Relaxed structures: ZnAl2O4

A uniaxial stress strained ZnAl2O4 along [110]. Positive strain is tensile. The atoms and the rest of the lattice relaxed, so that the only stress is the imposed one.

ZnAl2O4 (Fd-3m), relaxed in HSE06 (VASP):
{"group": "Fd-3m", "origin": 2, "cell": {"a": 8.089}, "sites": [["Al", "16c", 0, 0, 0], ["O", "32e", 0.0144, 0.0144, 0.2356], ["Zn", "8b", 0.125, 0.125, 0.625]]}

ZnAl2O4 (Fd-3m), -1% uniaxial strain along [110], relaxed in HSE06 (VASP):
{"group": "Imma", "cell": {"a": 5.662, "b": 5.719, "c": 8.134}, "sites": [["Al", "4a", 0, 0, 0], ["Al", "4c", 0.25, 0.25, 0.25], ["O", "8h", 0, 0.0283, 0.2346], ["O", "8i", 0.2224, 0.25, 0.015], ["Zn", "4e", 0, 0.25, 0.6263]]}

ZnAl2O4 (Fd-3m), -1% uniaxial strain along [110], relaxed in PBEsol (VASP):
{"group": "Imma", "cell": {"a": 5.669, "b": 5.726, "c": 8.141}, "sites": [["Al", "4a", 0, 0, 0], ["Al", "4c", 0.25, 0.25, 0.25], ["O", "8h", 0, 0.0274, 0.235], ["O", "8i", 0.2232, 0.25, 0.0147], ["Zn", "4e", 0, 0.25, 0.6264]]}

ZnAl2O4 (Fd-3m), -1% uniaxial strain along [110], relaxed in r2SCAN (VASP):
{"group": "Imma", "cell": {"a": 5.657, "b": 5.714, "c": 8.125}, "sites": [["Al", "4a", 0, 0, 0], ["Al", "4c", 0.25, 0.25, 0.25], ["O", "8h", 0, 0.028, 0.2347], ["O", "8i", 0.2227, 0.25, 0.0149], ["Zn", "4e", 0, 0.25, 0.6265]]}

ZnAl2O4 (Fd-3m), -0.5% uniaxial strain along [110], relaxed in HSE06 (VASP):
{"group": "Imma", "cell": {"a": 5.691, "b": 5.719, "c": 8.111}, "sites": [["Al", "4a", 0, 0, 0], ["Al", "4c", 0.25, 0.25, 0.25], ["O", "8h", 0, 0.0286, 0.2351], ["O", "8i", 0.2217, 0.25, 0.0147], ["Zn", "4e", 0, 0.25, 0.6256]]}

ZnAl2O4 (Fd-3m), -0.5% uniaxial strain along [110], relaxed in PBEsol (VASP):
{"group": "Imma", "cell": {"a": 5.697, "b": 5.726, "c": 8.12}, "sites": [["Al", "4a", 0, 0, 0], ["Al", "4c", 0.25, 0.25, 0.25], ["O", "8h", 0, 0.0278, 0.2355], ["O", "8i", 0.2225, 0.25, 0.0144], ["Zn", "4e", 0, 0.25, 0.6257]]}

ZnAl2O4 (Fd-3m), -0.5% uniaxial strain along [110], relaxed in r2SCAN (VASP):
{"group": "Imma", "cell": {"a": 5.685, "b": 5.714, "c": 8.103}, "sites": [["Al", "4a", 0, 0, 0], ["Al", "4c", 0.25, 0.25, 0.25], ["O", "8h", 0, 0.0283, 0.2352], ["O", "8i", 0.2221, 0.25, 0.0146], ["Zn", "4e", 0, 0.25, 0.6257]]}

ZnAl2O4 (Fd-3m), +0.5% uniaxial strain along [110], relaxed in HSE06 (VASP):
{"group": "Imma", "cell": {"a": 5.72, "b": 5.748, "c": 8.066}, "sites": [["Al", "4a", 0, 0, 0], ["Al", "4d", 0.25, 0.25, 0.75], ["O", "8h", 0, 0.0295, 0.7641], ["O", "8i", 0.2209, 0.25, 0.986], ["Zn", "4e", 0, 0.25, 0.3743]]}

ZnAl2O4 (Fd-3m), +0.5% uniaxial strain along [110], relaxed in PBEsol (VASP):
{"group": "Imma", "cell": {"a": 5.726, "b": 5.754, "c": 8.076}, "sites": [["Al", "4a", 0, 0, 0], ["Al", "4d", 0.25, 0.25, 0.75], ["O", "8h", 0, 0.0287, 0.7637], ["O", "8i", 0.2216, 0.25, 0.9864], ["Zn", "4e", 0, 0.25, 0.3743]]}

ZnAl2O4 (Fd-3m), +0.5% uniaxial strain along [110], relaxed in r2SCAN (VASP):
{"group": "Imma", "cell": {"a": 5.714, "b": 5.742, "c": 8.059}, "sites": [["Al", "4a", 0, 0, 0], ["Al", "4d", 0.25, 0.25, 0.75], ["O", "8h", 0, 0.0292, 0.764], ["O", "8i", 0.2211, 0.25, 0.9862], ["Zn", "4e", 0, 0.25, 0.3743]]}

ZnAl2O4 (Fd-3m), +1% uniaxial strain along [110], relaxed in HSE06 (VASP):
{"group": "Imma", "cell": {"a": 5.72, "b": 5.777, "c": 8.043}, "sites": [["Al", "4a", 0, 0, 0], ["Al", "4d", 0.25, 0.25, 0.75], ["O", "8h", 0, 0.03, 0.7638], ["O", "8i", 0.2206, 0.25, 0.9865], ["Zn", "4e", 0, 0.25, 0.3737]]}

ZnAl2O4 (Fd-3m), +1% uniaxial strain along [110], relaxed in PBEsol (VASP):
{"group": "Imma", "cell": {"a": 5.726, "b": 5.783, "c": 8.054}, "sites": [["Al", "4a", 0, 0, 0], ["Al", "4d", 0.25, 0.25, 0.75], ["O", "8h", 0, 0.0293, 0.7634], ["O", "8i", 0.2213, 0.25, 0.9869], ["Zn", "4e", 0, 0.25, 0.3736]]}

ZnAl2O4 (Fd-3m), +1% uniaxial strain along [110], relaxed in r2SCAN (VASP):
{"group": "Imma", "cell": {"a": 5.714, "b": 5.771, "c": 8.037}, "sites": [["Al", "4a", 0, 0, 0], ["Al", "4d", 0.25, 0.25, 0.75], ["O", "8h", 0, 0.0298, 0.7637], ["O", "8i", 0.2209, 0.25, 0.9867], ["Zn", "4e", 0, 0.25, 0.3737]]}

ZnAl2O4 (Fd-3m), +1% uniaxial strain along [110], other dimensions held, relaxed in HSE06 (VASP):
{"group": "Imma", "cell": {"a": 5.719, "b": 5.777, "c": 8.088}, "sites": [["Al", "4a", 0, 0, 0], ["Al", "4d", 0.25, 0.25, 0.75], ["O", "8h", 0, 0.0297, 0.7643], ["O", "8i", 0.2209, 0.25, 0.986], ["Zn", "4e", 0, 0.25, 0.3737]]}

ZnAl2O4 (Fd-3m), +1% uniaxial strain along [110], other dimensions held, relaxed in PBEsol (VASP):
{"group": "Imma", "cell": {"a": 5.726, "b": 5.783, "c": 8.098}, "sites": [["Al", "4a", 0, 0, 0], ["Al", "4d", 0.25, 0.25, 0.75], ["O", "8h", 0, 0.0289, 0.7639], ["O", "8i", 0.2217, 0.25, 0.9864], ["Zn", "4e", 0, 0.25, 0.3737]]}

ZnAl2O4 (Fd-3m), +1% uniaxial strain along [110], other dimensions held, relaxed in r2SCAN (VASP):
{"group": "Imma", "cell": {"a": 5.714, "b": 5.771, "c": 8.081}, "sites": [["Al", "4a", 0, 0, 0], ["Al", "4d", 0.25, 0.25, 0.75], ["O", "8h", 0, 0.0295, 0.7642], ["O", "8i", 0.2212, 0.25, 0.9862], ["Zn", "4e", 0, 0.25, 0.3736]]}
